Relaxed structures: Hg6S2Se3Te

One point defect at a time was put into Hg6S2Se3Te: S vacancy; Hg vacancy (site 2 of 3). The perfect cell has 24 atoms. Its lattice was held, and the atoms relaxed.

Hg6S2Se3Te (P-4m2), relaxed in r2SCAN (VASP):
{"group": "P-4m2", "cell": {"a": 4.38, "c": 18.376}, "sites": [["Hg", "2g", 0, 0.5, 0.2647], ["Hg", "2g", 0, 0.5, 0.5837], ["Hg", "2g", 0, 0.5, 0.9042], ["S", "2f", 0.5, 0.5, 0.3403], ["Se", "1d", 0, 0, 0.5], ["Se", "2e", 0, 0, 0.1804], ["Te", "1b", 0.5, 0.5, 0]]}

Hg6S2Se3Te (P-4m2), relaxed in PBEsol (VASP):
{"group": "P-4m2", "cell": {"a": 4.344, "c": 18.254}, "sites": [["Hg", "2g", 0, 0.5, 0.2647], ["Hg", "2g", 0, 0.5, 0.5838], ["Hg", "2g", 0, 0.5, 0.9042], ["S", "2f", 0.5, 0.5, 0.3403], ["Se", "1d", 0, 0, 0.5], ["Se", "2e", 0, 0, 0.1803], ["Te", "1b", 0.5, 0.5, 0]]}

A neutral S vacancy in Hg6S2Se3Te (P-4m2), 24-atom cell, relaxed in r2SCAN (VASP):
23
Lattice="4.3804 4.3804 0 -4.3804 4.3804 0 0 4.3804 18.3758" pbc="T T T"
Te 1.78 2.201 0.031
Hg -0.308 7.163 1.425
Hg -0.657 2.185 2.063
Se -0.089 8.742 3.473
Se -0.346 4.327 3.586
Hg 1.967 3.611 4.503
Hg -2.014 3.462 5.459
S -2.056 6.33 6.33
Hg 0.403 6.821 6.956
Hg -3.723 6.79 8.198
Se 0.126 4.749 9.084
Se 0.016 8.8 9.087
Hg 2.27 8.664 10.501
Hg -2.083 8.978 10.773
S -2.172 6.646 11.961
S 2.187 6.724 12.178
Hg 0.092 11.167 13.384
Hg -0.201 6.621 13.567
Se 0.024 8.891 14.992
Se 0.142 4.462 15.105
Hg 2.279 8.483 16.415
Hg -1.878 8.768 16.811
Te 1.973 10.833 18.308

A neutral S vacancy in Hg6S2Se3Te (P-4m2), 24-atom cell, relaxed in PBEsol (VASP):
23
Lattice="4.3439 4.3439 0 -4.3439 4.3439 0 0 4.3439 18.2537" pbc="T T T"
Te 1.96 6.459 0.011
Te 1.986 2.16 0.084
Hg -0.271 2.114 1.799
Hg -0.184 6.584 1.84
Se -0.364 4.268 3.439
Se -0.055 8.689 3.425
Hg 1.957 3.725 4.41
Hg -2.24 3.694 5.353
S -2.037 6.35 6.194
Hg 0.462 6.723 7.045
Hg -3.715 6.714 8.013
Se 0.083 4.696 8.963
Se 0.023 8.735 9.028
Hg 2.205 8.745 10.538
Hg -2.133 8.868 10.614
S -2.15 6.623 11.939
S 2.22 6.655 12.032
Hg -0.014 6.597 13.375
Hg 0.089 10.917 13.419
Se -0.011 4.414 14.954
Se -0.04 8.739 14.973
Hg 2.172 8.618 16.498
Hg -2.193 8.691 16.566

A neutral Hg vacancy (site 2 of 3) in Hg6S2Se3Te (P-4m2), 24-atom cell, relaxed in r2SCAN (VASP):
23
Lattice="4.3804 4.3804 0 -4.3804 4.3804 0 0 4.3804 18.3758" pbc="T T T"
Hg 0 2.19 2.989
Se 0 4.644 3.187
Se 0 8.497 3.187
Hg -2.19 4.38 4.787
Hg 2.19 4.38 4.787
S -2.235 6.571 6.212
S 2.235 6.571 6.212
Hg 0 6.571 7.477
Hg 0 2.19 7.739
Se 0 4.438 9.149
Se 0 8.703 9.149
Hg -2.19 8.761 10.702
Hg 2.19 8.761 10.702
S -2.342 6.571 12.119
S 2.342 6.571 12.119
Hg 0 6.571 12.817
Hg 0 10.951 14.158
Se 0 4.633 14.968
Se 0 8.508 14.968
Hg -2.19 8.761 16.567
Hg 2.19 8.761 16.567
Te -1.393 10.951 18.274
Te 1.393 10.951 18.274

A neutral Hg vacancy (site 2 of 3) in Hg6S2Se3Te (P-4m2), 24-atom cell, relaxed in PBEsol (VASP):
23
Lattice="4.3439 4.3439 0 -4.3439 4.3439 0 0 4.3439 18.2537" pbc="T T T"
Hg 0 2.172 2.903
Se 0 4.623 3.109
Se 0 8.409 3.109
Hg -2.172 4.344 4.709
Hg 2.172 4.344 4.709
S -2.191 6.516 6.129
S 2.191 6.516 6.129
Hg 0 6.516 7.487
Hg 0 2.172 7.568
Se 0 4.365 9.073
Se 0 8.667 9.073
Hg -2.172 8.688 10.62
Hg 2.172 8.688 10.62
S -2.247 6.516 12.022
S 2.247 6.516 12.022
Hg 0 6.516 13.18
Hg 0 10.86 13.647
Se 0 4.479 14.948
Se 0 8.553 14.948
Hg -2.172 8.688 16.531
Hg 2.172 8.688 16.531
Te -1.394 10.86 18.233
Te 1.394 10.86 18.233
